Tetragonal Ti4AgZn3 from first principles

This crystal was built from Ti4AuIn3 (P4/mmm) by replacing In by Zn, then replacing Au by Ag.

The geometry is from r2SCAN (our DFT code, 500 eV cutoff) under symmetry constraints. Values from the hybrid HSE06 (our DFT code) and PBEsol (our DFT code) follow a separate relaxation.

Computing times, on virtual CPUs of a shared AMD EPYC server
Method | k-points | One run
r2SCAN (our DFT code) | 13×13×3 | 1.9 min on 1 CPU
PBEsol (our DFT code) | 13×13×3 | 74 s on 1 CPU
TASK (VASP) | 13×13×3 | not given
r2SCAN (our DFT code, second run) | 13×13×3 | 62 s on 1 CPU
HSE06 (our DFT code) | 11×11×3 | 47 s on 12 CPUs
One run is the wall time to compute the 8-atom cell from scratch, at fixed geometry with those k-points, plus any analysis of its bands, orbitals and charges, which differs between methods.

r2SCAN tends to overstate a metal's moments. HSE06 tends to make a metal's bands too wide and its moments too large, so a GGA is often nearer to measurement. The density of states is a broadened average over interpolated bands, and can be 20% or more from the value at the Fermi level itself. Bulk Ti4AgZn3 was computed with parallel spins. At its relaxed geometry under PBEsol, one antiparallel start ends within 15 meV per magnetic atom, so the true order is left open. That test may not hold for r2SCAN, which finds much larger moments.

data_Ti4AgZn3
_symmetry_space_group_name_H-M 'P4/mmm'
_symmetry_Int_Tables_number 123
_cell_length_a 2.832
_cell_length_b 2.832
_cell_length_c 15.727
_cell_angle_alpha 90
_cell_angle_beta 90
_cell_angle_gamma 90
loop_
_atom_site_label
_atom_site_fract_x
_atom_site_fract_y
_atom_site_fract_z
Ti1 0 0 0.1346
Ti2 0 0 0.3782
Zn1 0.5 0.5 0.5
Zn2 0.5 0.5 0.2555
Ag1 0.5 0.5 0

Property | r2SCAN | HSE06 | PBEsol
Formation energy (eV/atom) | −0.182 | −0.162 | −0.149
Spin moment per atom (μB) | 0.43 | 0.48 | 0.06
Volume per atom (Å³) | 15.77 | 15.98 | 15.25
Bulk modulus (GPa) | 117 | n/a | n/a
Density of states at E_F (states/eV per atom) | 0.59 | 0.47 | 1.12

It has no band gap in r2SCAN, and the states at the Fermi level are mainly Ti d. It has none in HSE06 either.

At 0 K, HSE06 finds no imaginary vibration at the zone centre.